Ca2PdCd (Amm2)

The starting structure is that of CaAg (Cmcm), with Ag replaced by equal parts of Pd and Cd in one ordered arrangement.

PBE: plane-wave DFT (GPAW), gave the structure
PET-OMat-S: machine-learned potential, relaxed for itself

Computing times, on virtual CPUs of a shared server
Method | k-points | One run
PBE (GPAW) | 8×9×9 | 6.2 min on 2 CPUs
PET-OMat-S | n/a | under 1 s on 1 CPU
One run is the wall time to compute the 4-atom cell from scratch, at fixed geometry with those k-points, plus any analysis of its bands, orbitals and charges, which differs between methods.

The density of states is a broadened average over interpolated bands, and can be 20% or more from the value at the Fermi level itself. The Fermi velocity is from interpolated bands, which at times puts it 10 to 20% too low.

{"space_group": "Amm2 (No. 38)", "abc_angstrom": [4.585, 4.158, 11.359], "angles": [90, 90, 90], "sites": [["Ca", "2b", 0.5, 0, 0.1446], ["Ca", "2a", 0, 0, 0.8582], ["Pd", "2b", 0.5, 0, 0.4275], ["Cd", "2a", 0, 0, 0.5698]]}

At 0 K, PBE in the program VASP finds no imaginary vibration at the zone centre.

Property | PBE | PET-OMat-S
Formation energy (eV/atom) | −0.492 | −0.498
Volume per atom (Å³) | 27.07 | 27.02
Bulk modulus (GPa) | n/a | 36
Density of states at E_F (states/eV per atom) | 0.59 | n/a
Highest phonon at Γ (cm⁻¹) | n/a | 194
Mean Fermi velocity (10⁵ m/s) | 4.9 | n/a

It has no band gap in PBE.